Computed properties of Ca2RuNbO6 (C2/m)

Ca2RuNbO6 was modelled from Ca2FeBiO6 (C2/m) by replacing Fe by Ru, then replacing Bi by Nb.

VASP relaxed the cell in r2SCAN, with PBE PAW potentials (O, Ca_sv, Nb_sv, Ru_pv), a 520 eV cutoff, Gaussian smearing of 0.1 eV. A copy was also relaxed with PBEsol (VASP) and the machine-learned potential MACE-MPA-0.

Computing times, on virtual CPUs of a shared Intel Xeon server
Method | k-points | One run
r2SCAN (VASP) | 6×6×6 | not given
r2SCAN (GPAW) | 6×6×6 | 11 min on 8 CPUs
PBEsol (VASP) | 6×6×6 | not given
MS-PBEl (VASP) | 6×6×6 | not given
MACE-MPA-0 | n/a | under 1 s on 1 CPU
PBEsol+DMFT (w2dynamics) | 8×8×8 | not given
One run is the wall time to compute the 10-atom cell from scratch, at fixed geometry with those k-points, plus any analysis of its bands, orbitals and charges, which differs between methods. DMFT's k-points and times are for primitive cells, which can have fewer atoms, and one run covers its bands and all the iterations of its loop.

r2SCAN often misses the gap of magnetic compounds like this one. Bulk Ca2RuNbO6 was computed with parallel spins. At its relaxed geometry under PBEsol, one antiparallel start ends about 65 meV per magnetic atom higher, and no other order was tried.

data_Ca2RuNbO6
_symmetry_space_group_name_H-M 'C2/m'
_symmetry_Int_Tables_number 12
_cell_length_a 9.513
_cell_length_b 5.512
_cell_length_c 5.587
_cell_angle_alpha 90
_cell_angle_beta 125.73
_cell_angle_gamma 90
loop_
_atom_site_label
_atom_site_fract_x
_atom_site_fract_y
_atom_site_fract_z
O1 0.2481 0 0.1528
O2 0.0522 0.2485 0.2968
Ca1 0.2469 0 0.7306
Ru1 0 0.5 0.5
Nb1 0 0 0

Formation energy (eV/atom): r2SCAN gives −2.700, PBEsol gives −2.528, MACE-MPA-0 gives −2.513
Spin moment per atom (μB): r2SCAN gives 0.10, PBEsol gives 0.10
Volume per atom (Å³): r2SCAN gives 11.89, PBEsol gives 11.68, MACE-MPA-0 gives 12.29
Bulk modulus (GPa): MACE-MPA-0 gives 167

It has no band gap in r2SCAN, and the states at the Fermi level are mainly Ru d. The hybrid HSE06 in the program VASP has no result, as it failed a test of convergence. Dynamical mean-field theory (PBEsol+DMFT in w2dynamics; U = 4.8 eV and J = 0.62 eV on Ru d; a static U of 8 eV on O p) describes the paramagnet at 600 K. Such results depend on U and J, and some true Mott insulators stay metals. The paramagnet is a bad metal, in which d electrons of Ru scatter too strongly to form quasiparticles, so it has no mass enhancement. It has unscreened d moments of up to 0.9 μB.

At 0 K, MACE-MPA-0 finds it unstable, with imaginary vibration in a supercell of 80 atoms (down to 108i cm⁻¹).